Relaxed structures: Sr2ZnPBi

In Sr2ZnPBi, every P atom was replaced by N, As or Sb. Each began in the structure of Sr2ZnPBi, and the atoms and the lattice relaxed within its symmetry.

Sr2ZnNBi (P21/m), relaxed in r2SCAN:
{"group": "P2_1/m", "cell": {"a": 7.183, "b": 4.252, "c": 8.955, "beta": 108.83}, "sites": [["Bi", "2e", 0.3147, 0.25, 0.6972], ["N", "2e", 0.1663, 0.25, 0.1666], ["Sr", "2e", 0.1926, 0.75, 0.9686], ["Sr", "2e", 0.1932, 0.75, 0.3647], ["Zn", "2e", 0.4448, 0.25, 0.237]]}

Sr2ZnNBi (P21/m), relaxed in PBEsol:
{"group": "P2_1/m", "cell": {"a": 7.121, "b": 4.214, "c": 8.84, "beta": 108.73}, "sites": [["Bi", "2e", 0.3127, 0.25, 0.696], ["N", "2e", 0.1648, 0.25, 0.1663], ["Sr", "2e", 0.1932, 0.75, 0.9684], ["Sr", "2e", 0.1933, 0.75, 0.3646], ["Zn", "2e", 0.4449, 0.25, 0.2375]]}

Sr2ZnAsBi (P21/m), relaxed in PBEsol:
{"group": "P2_1/m", "cell": {"a": 7.599, "b": 4.51, "c": 9.373, "beta": 105.84}, "sites": [["As", "2e", 0.1644, 0.25, 0.1763], ["Bi", "2e", 0.3059, 0.25, 0.698], ["Sr", "2e", 0.1955, 0.75, 0.3984], ["Sr", "2e", 0.2335, 0.75, 0.9742], ["Zn", "2e", 0.4838, 0.25, 0.2653]]}

Sr2ZnSbBi (Pmmn), relaxed in PBEsol:
{"group": "Pmmn", "origin": 2, "cell": {"a": 4.65, "b": 8.478, "c": 8.053}, "sites": [["Bi", "2b", 0.25, 0.75, 0.5948], ["Sb", "2a", 0.25, 0.25, 0.9139], ["Sr", "4e", 0.25, 0.5047, 0.2279], ["Zn", "2a", 0.25, 0.25, 0.5907]]}

Sr2ZnAsBi (P21/m), held on the lattice of Sr2ZnPBi, relaxed in r2SCAN:
{"group": "P2_1/m", "cell": {"a": 7.647, "b": 4.501, "c": 9.456, "beta": 107.01}, "sites": [["As", "2e", 0.1692, 0.25, 0.1776], ["Bi", "2e", 0.3023, 0.25, 0.6997], ["Sr", "2e", 0.1935, 0.75, 0.3982], ["Sr", "2e", 0.2321, 0.75, 0.9741], ["Zn", "2e", 0.4879, 0.25, 0.2632]]}

Sr2ZnAsBi (P21/m), held on the lattice of Sr2ZnPBi, relaxed in PBEsol:
{"group": "P2_1/m", "cell": {"a": 7.529, "b": 4.463, "c": 9.292, "beta": 106.47}, "sites": [["As", "2e", 0.1614, 0.25, 0.1762], ["Bi", "2e", 0.3041, 0.25, 0.6994], ["Sr", "2e", 0.1931, 0.75, 0.3996], ["Sr", "2e", 0.2382, 0.75, 0.9763], ["Zn", "2e", 0.4833, 0.25, 0.2664]]}
